Relaxed structures: CsAgF3

The amount of O in CsAgF3 was varied, by putting it in place of one F atom (5-fold site) in cells of 20 and 10 atoms. In each cell the atoms and the lattice relaxed.

O substituting for F (5-fold site) in CsAgF3 (I4/mcm), 8.33% O, relaxed in r2SCAN (VASP):
20
Lattice="-6.2119 0.216 0 0.216 -6.2119 0 0 0 9.0676" pbc="T T T"
F -1.405 -4.619 0
F -4.643 -4.357 0
Ag 0.102 -3.112 0
F -1.359 -1.645 0
F -4.598 -1.384 0
Ag -3.107 0.107 0
F -2.887 -6.101 2.067
Cs -3.012 -2.982 2.297
Cs -6.196 0.202 2.297
F 0.076 -3.138 2.454
Ag -2.817 -6.031 4.534
F -4.323 -4.61 4.534
O -1.387 -4.601 4.534
Ag 0.041 -3.173 4.534
F -4.603 -1.389 4.534
F -1.612 -1.325 4.534
F 0.076 -3.138 6.614
Cs -3.012 -2.982 6.771
Cs -6.196 0.202 6.771
F -2.887 -6.101 7.001

O substituting for F (5-fold site) in CsAgF3 (I4/mcm), 8.33% O, relaxed in PBEsol (Quantum ESPRESSO):
20
Lattice="-6.1852 0.205 0 0.205 -6.1852 0 0 0 9.0176" pbc="T T T"
F -1.406 -4.601 0
F -4.625 -4.352 0
Ag 0.096 -3.099 0
F -1.362 -1.635 0
F -4.584 -1.389 0
Ag -3.096 0.099 0
F -3.093 0.102 2.063
Cs -2.999 -2.979 2.289
Cs -6.174 0.196 2.289
F 0.073 -3.122 2.432
Ag -2.816 -6.011 4.509
F -4.316 -4.589 4.509
O -1.388 -4.583 4.509
Ag 0.039 -3.156 4.509
F -4.584 -1.389 4.509
F -1.599 -1.326 4.509
F 0.073 -3.122 6.586
Cs -2.999 -2.979 6.729
Cs -6.174 0.196 6.729
F -3.093 0.102 6.955

O substituting for F (5-fold site) in CsAgF3 (I4/mcm), 8.33% O, relaxed in LDA (SIESTA) (doubtful):
20
Lattice="-6.0736 0.1046 0 0.1046 -6.0736 0 0 0 8.7373" pbc="T T T"
F -1.448 -4.537 0
F -4.544 -4.411 0
Ag 0.048 -3.041 0
F -1.426 -1.56 0
F -4.526 -1.436 0
Ag -3.037 0.052 0
F -2.927 -6.016 2.091
Cs -2.997 -2.97 2.2
Cs -6.059 0.092 2.2
F 0.027 -3.062 2.268
Ag -2.868 -5.957 4.369
F -4.391 -4.522 4.369
O -1.438 -4.527 4.369
Ag -0.009 -3.098 4.369
F -4.528 -1.439 4.369
F -1.537 -1.406 4.369
F 0.027 -3.062 6.469
Cs -2.997 -2.97 6.537
Cs -6.059 0.092 6.537
F -2.927 -6.016 6.646

O substituting for F (5-fold site) in CsAgF3 (I4/mcm), 16.7% O, relaxed in r2SCAN (VASP) (doubtful):
{"group": "I-42m", "cell": {"a": 6.481, "c": 8.296}, "sites": [["Ag", "4e", 0, 0, 0.2596], ["Cs", "4c", 0, 0.5, 0], ["F", "2a", 0, 0, 0], ["F", "8i", 0.2242, 0.2242, 0.2538], ["O", "2b", 0, 0, 0.5]]}

O substituting for F (5-fold site) in CsAgF3 (I4/mcm), 16.7% O, relaxed in PBEsol (Quantum ESPRESSO):
{"group": "I-42m", "cell": {"a": 6.441, "c": 8.278}, "sites": [["Ag", "4e", 0, 0, 0.2407], ["Cs", "4c", 0, 0.5, 0], ["F", "2b", 0, 0, 0.5], ["F", "8i", 0.2254, 0.2254, 0.7538], ["O", "2a", 0, 0, 0]]}

O substituting for F (5-fold site) in CsAgF3 (I4/mcm), 16.7% O, relaxed in LDA (SIESTA) (doubtful):
{"group": "I-42m", "cell": {"a": 6.21, "c": 8.286}, "sites": [["Ag", "4e", 0, 0, 0.2589], ["Cs", "4c", 0, 0.5, 0], ["F", "2a", 0, 0, 0], ["F", "8i", 0.2372, 0.2372, 0.253], ["O", "2b", 0, 0, 0.5]]}
